Relaxed structures: GaN

Biaxial strain was applied to GaN in the (0001) plane. Positive strain is tensile. The atoms and the rest of the lattice relaxed, so that the only stress is the imposed one.

GaN (P63mc), -2% biaxial strain in the (0001) plane, relaxed in PBE:
{"group": "P6_3mc", "cell": {"a": 3.154, "c": 5.291}, "sites": [["Ga", "2b", "1/3", "2/3", 0.0016], ["N", "2b", "1/3", "2/3", 0.3734]]}

GaN (P63mc), -1% biaxial strain in the (0001) plane, relaxed in PBE:
{"group": "P6_3mc", "cell": {"a": 3.186, "c": 5.267}, "sites": [["Ga", "2b", "1/3", "2/3", 0.0003], ["N", "2b", "1/3", "2/3", 0.3747]]}

GaN (P63mc), +2% biaxial strain in the (0001) plane, other dimensions held, relaxed in PBE:
{"group": "P6_3mc", "cell": {"a": 3.283, "c": 5.243}, "sites": [["Ga", "2b", "1/3", "2/3", 0.9977], ["N", "2b", "1/3", "2/3", 0.3773]]}
